Relaxed structures: BaAl2O4

In BaAl2O4, a fraction x of the Al atoms was replaced by In. Every composition used one cell of 14 atoms with 4 of these sites, and the atoms and the lattice relaxed.

BaAl2O4 (P6322), relaxed in PBEsol+D3(BJ) (SIESTA):
{"group": "P6_322", "cell": {"a": 5.152, "c": 8.868}, "sites": [["Al", "4f", "1/3", "2/3", 0.0526], ["Ba", "2b", 0, 0, 0.25], ["O", "2c", "1/3", "2/3", 0.25], ["O", "6g", 0, 0.341, 0.5]]}

Ba2Al3InO8 (P3), unstable to distortion according to a learned potential, relaxed in r2SCAN (our DFT code):
{"group": "P3", "cell": {"a": 5.326, "c": 9.059}, "sites": [["Al", "1b", "1/3", "2/3", 0.453], ["Al", "1c", "2/3", "1/3", 0.5553], ["Al", "1c", "2/3", "1/3", 0.9392], ["Ba", "1a", 0, 0, 0.2556], ["Ba", "1a", 0, 0, 0.7457], ["In", "1b", "1/3", "2/3", 0.0387], ["O", "1b", "1/3", "2/3", 0.2614], ["O", "1c", "2/3", "1/3", 0.7478], ["O", "3d", 0.0002, 0.3631, 0.5049], ["O", "3d", 0.3359, 0.2943, 0.9962]]}

Ba2Al3InO8 (P3), unstable to distortion according to a learned potential, relaxed in PBEsol+D3(BJ) (SIESTA):
{"group": "P3", "cell": {"a": 5.27, "c": 9.01}, "sites": [["Al", "1b", "1/3", "2/3", 0.4535], ["Al", "1c", "2/3", "1/3", 0.5533], ["Al", "1c", "2/3", "1/3", 0.9412], ["Ba", "1a", 0, 0, 0.2568], ["Ba", "1a", 0, 0, 0.7454], ["In", "1b", "1/3", "2/3", 0.0351], ["O", "1b", "1/3", "2/3", 0.2601], ["O", "1c", "2/3", "1/3", 0.7478], ["O", "3d", 0.0004, 0.3498, 0.5046], ["O", "3d", 0.3247, 0.2811, 0.9976]]}

BaAlInO4 (P63), unstable to distortion according to a learned potential, relaxed in PBEsol (our DFT code):
{"group": "P6_3", "cell": {"a": 5.424, "c": 9.132}, "sites": [["Al", "2b", "1/3", "2/3", 0.4474], ["Ba", "2a", 0, 0, 0.2518], ["In", "2b", "1/3", "2/3", 0.0374], ["O", "2b", "1/3", "2/3", 0.2579], ["O", "6c", 0.0404, 0.338, 0.5019]]}

BaAlInO4 (P63), unstable to distortion according to a learned potential, relaxed in PBEsol+D3(BJ) (SIESTA):
{"group": "P6_3", "cell": {"a": 5.386, "c": 9.11}, "sites": [["Al", "2b", "1/3", "2/3", 0.4478], ["Ba", "2a", 0, 0, 0.2525], ["In", "2b", "1/3", "2/3", 0.0346], ["O", "2b", "1/3", "2/3", 0.2574], ["O", "6c", 0.0422, 0.3311, 0.5026]]}

Ba2AlIn3O8 (P3), unstable to distortion according to a learned potential, relaxed in PBEsol (our DFT code):
{"group": "P3", "cell": {"a": 5.577, "c": 9.267}, "sites": [["Al", "1b", "1/3", "2/3", 0.4474], ["Ba", "1a", 0, 0, 0.2564], ["Ba", "1a", 0, 0, 0.7455], ["In", "1b", "1/3", "2/3", 0.044], ["In", "1c", "2/3", "1/3", 0.5305], ["In", "1c", "2/3", "1/3", 0.9622], ["O", "1b", "1/3", "2/3", 0.2608], ["O", "1c", "2/3", "1/3", 0.7464], ["O", "3d", 0.0387, 0.3464, 0.498], ["O", "3d", 0.2875, 0.2873, 0.0043]]}

Ba2AlIn3O8 (P3), unstable to distortion according to a learned potential, relaxed in PBEsol+D3(BJ) (SIESTA):
{"group": "P3", "cell": {"a": 5.544, "c": 9.247}, "sites": [["Al", "1b", "1/3", "2/3", 0.4482], ["Ba", "1a", 0, 0, 0.258], ["Ba", "1a", 0, 0, 0.7448], ["In", "1b", "1/3", "2/3", 0.0415], ["In", "1c", "2/3", "1/3", 0.5283], ["In", "1c", "2/3", "1/3", 0.9638], ["O", "1b", "1/3", "2/3", 0.2605], ["O", "1c", "2/3", "1/3", 0.746], ["O", "3d", 0.0402, 0.3389, 0.4986], ["O", "3d", 0.2798, 0.2794, 0.0044]]}

BaIn2O4 (P6322), unstable to distortion according to a learned potential, relaxed in r2SCAN (our DFT code):
{"group": "P6_322", "cell": {"a": 5.758, "c": 9.4}, "sites": [["Ba", "2b", 0, 0, 0.25], ["In", "4f", "1/3", "2/3", 0.0373], ["O", "2c", "1/3", "2/3", 0.25], ["O", "6g", 0, 0.3005, 0.5]]}

BaIn2O4 (P6322), unstable to distortion according to a learned potential, relaxed in PBEsol+D3(BJ) (SIESTA):
{"group": "P6_322", "cell": {"a": 5.696, "c": 9.321}, "sites": [["Ba", "2b", 0, 0, 0.25], ["In", "4f", "1/3", "2/3", 0.0341], ["O", "2c", "1/3", "2/3", 0.25], ["O", "6g", 0, 0.2878, 0.5]]}
